Relaxed structures: Ag3PSe4

In Ag3PSe4, one Ag atom in 12 (site 1 of 2) was replaced by Zn, Au or Pb. All runs used one cell of 32 atoms, in which the atoms and the lattice relaxed.

Ag3PSe4 (I-42m), relaxed in r2SCAN (VASP):
{"group": "I-42m", "cell": {"a": 5.963, "c": 11.299}, "sites": [["Ag", "2a", 0, 0, 0], ["Ag", "4d", 0, 0.5, 0.25], ["P", "2b", 0, 0, 0.5], ["Se", "8i", 0.2172, 0.2172, 0.6136]]}

Ag3PSe4 (I-42m), relaxed in PBEsol (VASP):
{"group": "I-42m", "cell": {"a": 5.876, "c": 11.242}, "sites": [["Ag", "2a", 0, 0, 0], ["Ag", "4d", 0, 0.5, 0.25], ["P", "2b", 0, 0, 0.5], ["Se", "8i", 0.222, 0.222, 0.6152]]}

Ag3PSe4 (I-42m), relaxed in vdW-DF2 (VASP):
{"group": "I-42m", "cell": {"a": 6.225, "c": 11.794}, "sites": [["Ag", "2a", 0, 0, 0], ["Ag", "4d", 0, 0.5, 0.25], ["P", "2b", 0, 0, 0.5], ["Se", "8i", 0.2163, 0.2163, 0.6135]]}

Zn substituting for Ag (site 1 of 2) in Ag3PSe4 (I-42m), 1 in 12, relaxed in r2SCAN (VASP):
{"group": "I-4m2", "cell": {"a": 8.31, "c": 23.179}, "sites": [["Ag", "2b", 0, 0, 0.5], ["Ag", "2c", 0, 0.5, 0.25], ["Ag", "2d", 0, 0.5, 0.75], ["Ag", "16j", 0.2431, 0.246, 0.1251], ["P", "4e", 0, 0, 0.2522], ["P", "4f", 0, 0.5, 0.5031], ["Se", "8i", 0, 0.2175, 0.8043], ["Se", "8i", 0, 0.2198, 0.3083], ["Se", "8i", 0, 0.2638, 0.0537], ["Se", "8i", 0, 0.2806, 0.5587], ["Zn", "2a", 0, 0, 0]]}

Zn substituting for Ag (site 1 of 2) in Ag3PSe4 (I-42m), 1 in 12, relaxed in PBEsol (VASP):
{"group": "I-4m2", "cell": {"a": 8.228, "c": 22.887}, "sites": [["Ag", "2b", 0, 0, 0.5], ["Ag", "2c", 0, 0.5, 0.25], ["Ag", "2d", 0, 0.5, 0.75], ["Ag", "16j", 0.245, 0.246, 0.1251], ["P", "4e", 0, 0, 0.2521], ["P", "4f", 0, 0.5, 0.5025], ["Se", "8i", 0, 0.2217, 0.8054], ["Se", "8i", 0, 0.2243, 0.3091], ["Se", "8i", 0, 0.2617, 0.0553], ["Se", "8i", 0, 0.2763, 0.5592], ["Zn", "2a", 0, 0, 0]]}

Zn substituting for Ag (site 1 of 2) in Ag3PSe4 (I-42m), 1 in 12, relaxed in vdW-DF2 (VASP):
{"group": "I-4m2", "cell": {"a": 8.677, "c": 24.206}, "sites": [["Ag", "2b", 0, 0, 0.5], ["Ag", "2c", 0, 0.5, 0.25], ["Ag", "2d", 0, 0.5, 0.75], ["Ag", "16j", 0.2435, 0.2469, 0.1253], ["P", "4e", 0, 0, 0.2519], ["P", "4f", 0, 0.5, 0.5037], ["Se", "8i", 0, 0.2167, 0.8043], ["Se", "8i", 0, 0.2187, 0.3079], ["Se", "8i", 0, 0.2643, 0.0545], ["Se", "8i", 0, 0.2817, 0.5587], ["Zn", "2a", 0, 0, 0]]}

Au substituting for Ag (site 1 of 2) in Ag3PSe4 (I-42m), 1 in 12, relaxed in r2SCAN (VASP):
{"group": "I-4m2", "cell": {"a": 8.392, "c": 22.752}, "sites": [["Ag", "2b", 0, 0, 0.5], ["Ag", "2c", 0, 0.5, 0.25], ["Ag", "2d", 0, 0.5, 0.75], ["Ag", "16j", 0.2477, 0.2498, 0.1249], ["Au", "2a", 0, 0, 0], ["P", "4e", 0, 0, 0.2503], ["P", "4f", 0, 0.5, 0.5011], ["Se", "8i", 0, 0.2173, 0.8065], ["Se", "8i", 0, 0.2178, 0.307], ["Se", "8i", 0, 0.2795, 0.0554], ["Se", "8i", 0, 0.2822, 0.5574]]}

Au substituting for Ag (site 1 of 2) in Ag3PSe4 (I-42m), 1 in 12, relaxed in PBEsol (VASP):
{"group": "I-4m2", "cell": {"a": 8.288, "c": 22.57}, "sites": [["Ag", "2b", 0, 0, 0.5], ["Ag", "2c", 0, 0.5, 0.25], ["Ag", "2d", 0, 0.5, 0.75], ["Ag", "16j", 0.2483, 0.2498, 0.1249], ["Au", "2a", 0, 0, 0], ["P", "4e", 0, 0, 0.2502], ["P", "4f", 0, 0.5, 0.5009], ["Se", "8i", 0, 0.222, 0.8074], ["Se", "8i", 0, 0.2225, 0.3079], ["Se", "8i", 0, 0.275, 0.0565], ["Se", "8i", 0, 0.2776, 0.5581]]}

Au substituting for Ag (site 1 of 2) in Ag3PSe4 (I-42m), 1 in 12, relaxed in vdW-DF2 (VASP):
{"group": "I-4m2", "cell": {"a": 8.801, "c": 23.576}, "sites": [["Ag", "2b", 0, 0, 0.5], ["Ag", "2c", 0, 0.5, 0.25], ["Ag", "2d", 0, 0.5, 0.75], ["Ag", "16j", 0.2475, 0.2498, 0.125], ["Au", "2a", 0, 0, 0], ["P", "4e", 0, 0, 0.2503], ["P", "4f", 0, 0.5, 0.5014], ["Se", "8i", 0, 0.2161, 0.8065], ["Se", "8i", 0, 0.2168, 0.3071], ["Se", "8i", 0, 0.281, 0.0553], ["Se", "8i", 0, 0.2836, 0.5577]]}

Pb substituting for Ag (site 1 of 2) in Ag3PSe4 (I-42m), 1 in 12, relaxed in r2SCAN (VASP):
{"group": "I-4m2", "cell": {"a": 8.703, "c": 21.735}, "sites": [["Ag", "2b", 0, 0, 0.5], ["Ag", "2c", 0, 0.5, 0.25], ["Ag", "2d", 0, 0.5, 0.75], ["Ag", "16j", 0.2393, 0.2543, 0.6271], ["P", "4e", 0, 0, 0.2506], ["P", "4f", 0, 0.5, 0.0032], ["Pb", "2a", 0, 0, 0], ["Se", "8i", 0, 0.2151, 0.3073], ["Se", "8i", 0, 0.217, 0.8056], ["Se", "8i", 0, 0.2838, 0.5549], ["Se", "8i", 0, 0.2932, 0.066]]}

Pb substituting for Ag (site 1 of 2) in Ag3PSe4 (I-42m), 1 in 12, relaxed in PBEsol (VASP):
{"group": "I-4m2", "cell": {"a": 8.58, "c": 21.613}, "sites": [["Ag", "2b", 0, 0, 0.5], ["Ag", "2c", 0, 0.5, 0.25], ["Ag", "2d", 0, 0.5, 0.75], ["Ag", "16j", 0.2385, 0.253, 0.6276], ["P", "4e", 0, 0, 0.25], ["P", "4f", 0, 0.5, 0.0025], ["Pb", "2a", 0, 0, 0], ["Se", "8i", 0, 0.2212, 0.3071], ["Se", "8i", 0, 0.2229, 0.8067], ["Se", "8i", 0, 0.2775, 0.5557], ["Se", "8i", 0, 0.2929, 0.068]]}

Pb substituting for Ag (site 1 of 2) in Ag3PSe4 (I-42m), 1 in 12, relaxed in vdW-DF2 (VASP):
{"group": "I-4m2", "cell": {"a": 9.006, "c": 23.111}, "sites": [["Ag", "2b", 0, 0, 0.5], ["Ag", "2c", 0, 0.5, 0.25], ["Ag", "2d", 0, 0.5, 0.75], ["Ag", "16j", 0.2385, 0.2523, 0.6272], ["P", "4e", 0, 0, 0.25], ["P", "4f", 0, 0.5, 0.002], ["Pb", "2a", 0, 0, 0], ["Se", "8i", 0, 0.2153, 0.3062], ["Se", "8i", 0, 0.2159, 0.8064], ["Se", "8i", 0, 0.2815, 0.5551], ["Se", "8i", 0, 0.2943, 0.0651]]}
